Computed properties of Mg2MoO4 (C2/c)

This crystal was modelled from Zn2WO4 (C2/c) by replacing W by Mo, then replacing Zn by Mg.

VASP relaxed the cell in r2SCAN, with PBE PAW potentials (O, Mg, Mo_sv), a 520 eV cutoff, Gaussian smearing of 0.02 eV. That geometry also served for G0W0@HSE06 (VASP). A copy was also relaxed with PBEsol (VASP).

Computing times, on virtual CPUs of a shared Intel Xeon server
Method | k-points | One run
r2SCAN (VASP) | 5×5×6 | not given
PBEsol (VASP) | 5×5×6 | not given
HSE06 (VASP) | 3×3×4 | not given
G0W0@HSE06 (VASP) | 2×2×2 | not given
evGW0@r2SCAN (VASP) | 2×2×2 | not given
PBEsol+DMFT (w2dynamics) | 6×6×6 | 29 min on 8 CPUs
One run is the wall time to compute the 14-atom cell from scratch, at fixed geometry with those k-points, plus any analysis of its bands, orbitals and charges, which differs between methods. DMFT's k-points and times are for primitive cells, which can have fewer atoms, and one run covers its bands and all the iterations of its loop.

An atom moved by 1.3 Å as the cell relaxed, so its bonds may not be those that it was built with. The cell's proportions changed by 50% as it relaxed. The G0W0@HSE06 k-mesh misses a band edge, which was reached by a step of 0.23 eV along the r2SCAN bands. Bulk Mg2MoO4 was computed with parallel spins. At its relaxed geometry under PBEsol, one antiparallel start ends within 15 meV per magnetic atom, so the true order is left open.

Monoclinic, C2/c (No. 15), with a = 8.841 Å, b = 9.673 Å, c = 5.293 Å, β = 99.2°
O 8f (0.148, 0.463, 0.041), 8f (0.108, 0.747, 0.073)
Mg 8f (0.224, 0.374, 0.366)
Mo 4e (0, 0.614, 1/4)

Property | Method and value
Band gap (eV) | r2SCAN gives 0.95, G0W0@HSE06 gives 2.69, PBEsol gives 0.31
Formation energy (eV/atom) | r2SCAN gives −2.338, PBEsol gives −2.113
Spin moment per atom (μB) | r2SCAN gives 0.29, PBEsol gives 0.29
Volume per atom (Å³) | r2SCAN gives 15.96, PBEsol gives 15.92

In r2SCAN the valence edge is mainly Mo d and O p; the conduction edge is mainly Mo d. The self-consistent evGW0@r2SCAN in the program VASP gives a band gap of 2.22 eV. Dynamical mean-field theory (PBEsol+DMFT in w2dynamics; U = 3.7 eV and J = 0.53 eV on Mo d; a static U of 8 eV on O p) describes the paramagnet at 600 K. Such results depend on U and J, and a gap is typically 0.6 eV off. The paramagnet is an insulator, whose states are 74% Mo d just below the gap and 79% just above. It has a gap of about 1.1 eV and unscreened d moments of up to 1.8 μB.

At 0 K, the machine-learned potential PET-OMat-S+D3(BJ) finds no imaginary vibration in a supercell of 28 atoms.